Relaxed structures: ReAl6

A uniaxial stress strained ReAl6 along [100]. Positive strain is tensile. The atoms and the rest of the lattice relaxed, so that the only stress is the imposed one.

ReAl6 (Cmcm), +0.8% uniaxial strain along [100], relaxed in PBE (VASP):
{"group": "Cmcm", "cell": {"a": 7.69, "b": 6.613, "c": 9.067}, "sites": [["Al", "8e", 0.1751, 0.5, 0], ["Al", "8f", 0, 0.1313, 0.6004], ["Al", "8g", 0.1801, 0.2086, 0.25], ["Re", "4c", 0, 0.4558, 0.75]]}

ReAl6 (Cmcm), +1.6% uniaxial strain along [100], relaxed in PBE (VASP):
{"group": "Cmcm", "cell": {"a": 7.751, "b": 6.607, "c": 9.048}, "sites": [["Al", "8e", 0.1748, 0.5, 0], ["Al", "8f", 0, 0.1317, 0.6003], ["Al", "8g", 0.1802, 0.2084, 0.25], ["Re", "4c", 0, 0.4562, 0.75]]}

ReAl6 (Cmcm), +2.4% uniaxial strain along [100], relaxed in PBE (VASP):
{"group": "Cmcm", "cell": {"a": 7.812, "b": 6.601, "c": 9.028}, "sites": [["Al", "8e", 0.1745, 0.5, 0], ["Al", "8f", 0, 0.1321, 0.6001], ["Al", "8g", 0.1803, 0.2082, 0.25], ["Re", "4c", 0, 0.4567, 0.75]]}

ReAl6 (Cmcm), +2.4% uniaxial strain along [100], other dimensions held, relaxed in PBE (VASP):
{"group": "Cmcm", "cell": {"a": 7.812, "b": 6.617, "c": 9.085}, "sites": [["Al", "8e", 0.1742, 0.5, 0], ["Al", "8f", 0, 0.1312, 0.6007], ["Al", "8g", 0.1805, 0.2092, 0.25], ["Re", "4c", 0, 0.4558, 0.75]]}
